Relaxed structures: WMoSSe3

Sheets with different numbers of (100) layers were taken from layered WMoSSe3, stacked as in the bulk. Indices refer to the conventional cell of the ordered crystal (Cm). Each sheet stands free in vacuum, and its atoms and in-plane lattice relaxed.

A sheet of WMoSSe3 (Cm), 1 layer, relaxed in PBE+D3(BJ) (GPAW):
6
Lattice="3.2486 0 0 0 5.6263 0 0 0 16.3993" pbc="T T F"
Se 0 1.876 6.531
Se 1.624 4.689 6.5
Mo 1.624 0.927 8.213
W 0 3.763 8.214
S 1.624 4.686 9.737
Se 0 1.876 9.909

A sheet of WMoSSe3 (Cm), 2 layers, relaxed in PBE+D3(BJ) (GPAW):
12
Lattice="3.2483 0 0 0 5.6255 0 0 0 22.6804" pbc="T T F"
Se 0 1.877 6.521
Se 1.624 4.688 6.489
Mo 1.624 0.925 8.201
W 0 3.763 8.205
S 1.624 4.685 9.728
Se 0 1.876 9.89
Se 1.624 2.797 12.827
Se 0 5.601 12.792
Mo 0 1.842 14.503
W 1.624 4.68 14.509
S 0 5.604 16.031
Se 1.624 2.79 16.199
